Relaxed structures: MnCoNi6

One point defect at a time was put into MnCoNi6: Co-on-Mn antisite; O interstitial. The perfect cell has 32 atoms. Its lattice was held, and the atoms relaxed.

A neutral Co-on-Mn antisite in MnCoNi6 (C2/m), 32-atom cell, spin-polarized, relaxed in r2SCAN:
{"group": "C2/m", "cell": {"a": 14.17, "b": 7.079, "c": 7.812, "beta": 116.96}, "sites": [["Co", "2a", 0, 0, 0], ["Co", "4f", 0.25, 0.25, 0.5], ["Co", "4i", 0.2489, 0.5, 0.0003], ["Mn", "2b", 0, 0.5, 0], ["Mn", "4h", 0, 0.2507, 0.5], ["Ni", "4i", 0.0638, 0, 0.7558], ["Ni", "4i", 0.0659, 0.5, 0.7532], ["Ni", "4i", 0.1263, 0, 0.5014], ["Ni", "4i", 0.1266, 0.5, 0.4969], ["Ni", "4i", 0.1876, 0, 0.2496], ["Ni", "4i", 0.1892, 0.5, 0.2504], ["Ni", "8j", 0.0643, 0.2454, 0.2495], ["Ni", "8j", 0.1252, 0.2479, 0.9986], ["Ni", "8j", 0.19, 0.2502, 0.7529]]}

A neutral Co-on-Mn antisite in MnCoNi6 (C2/m), 32-atom cell, spin-polarized, relaxed in PBEsol:
{"group": "C2/m", "cell": {"a": 13.962, "b": 6.98, "c": 7.798, "beta": 116.57}, "sites": [["Co", "2a", 0, 0, 0], ["Co", "4f", 0.25, 0.25, 0.5], ["Co", "4i", 0.2481, 0.5, 0.9998], ["Mn", "2b", 0, 0.5, 0], ["Mn", "4h", 0, 0.2502, 0.5], ["Ni", "4i", 0.0634, 0, 0.7527], ["Ni", "4i", 0.0639, 0.5, 0.751], ["Ni", "4i", 0.127, 0, 0.5006], ["Ni", "4i", 0.1271, 0.5, 0.4978], ["Ni", "4i", 0.1875, 0, 0.249], ["Ni", "4i", 0.1885, 0.5, 0.2499], ["Ni", "8j", 0.0637, 0.2472, 0.2496], ["Ni", "8j", 0.1255, 0.2483, 0.9984], ["Ni", "8j", 0.189, 0.2504, 0.7511]]}

A neutral O interstitial in MnCoNi6 (C2/m), 32-atom cell, spin-polarized, relaxed in r2SCAN:
{"group": "C2/m", "cell": {"a": 14.17, "b": 7.079, "c": 7.812, "beta": 116.96}, "sites": [["Co", "4f", 0.25, 0.25, 0.5], ["Co", "4i", 0.2485, 0, 0.9981], ["Mn", "2a", 0, 0, 0], ["Mn", "2b", 0, 0.5, 0], ["Mn", "4h", 0, 0.228, 0.5], ["Ni", "4i", 0.0666, 0, 0.7576], ["Ni", "4i", 0.071, 0.5, 0.7716], ["Ni", "4i", 0.13, 0, 0.4987], ["Ni", "4i", 0.1347, 0.5, 0.4971], ["Ni", "4i", 0.1877, 0, 0.2476], ["Ni", "4i", 0.1894, 0.5, 0.2486], ["Ni", "8j", 0.0653, 0.2471, 0.2499], ["Ni", "8j", 0.1267, 0.249, 0.0002], ["Ni", "8j", 0.1912, 0.2477, 0.7537], ["O", "2d", 0, 0.5, 0.5]]}

A neutral O interstitial in MnCoNi6 (C2/m), 32-atom cell, spin-polarized, relaxed in PBEsol:
{"group": "C2/m", "cell": {"a": 13.962, "b": 6.98, "c": 7.798, "beta": 116.57}, "sites": [["Co", "4f", 0.25, 0.25, 0.5], ["Co", "4i", 0.2485, 0, 0.9987], ["Mn", "2a", 0, 0, 0], ["Mn", "2b", 0, 0.5, 0], ["Mn", "4h", 0, 0.2327, 0.5], ["Ni", "4i", 0.0646, 0, 0.7534], ["Ni", "4i", 0.0688, 0.5, 0.7691], ["Ni", "4i", 0.1286, 0, 0.4985], ["Ni", "4i", 0.1342, 0.5, 0.4975], ["Ni", "4i", 0.1879, 0, 0.248], ["Ni", "4i", 0.1885, 0.5, 0.2475], ["Ni", "8j", 0.0643, 0.2466, 0.2481], ["Ni", "8j", 0.1272, 0.2485, 0.0001], ["Ni", "8j", 0.1901, 0.2469, 0.7526], ["O", "2d", 0, 0.5, 0.5]]}
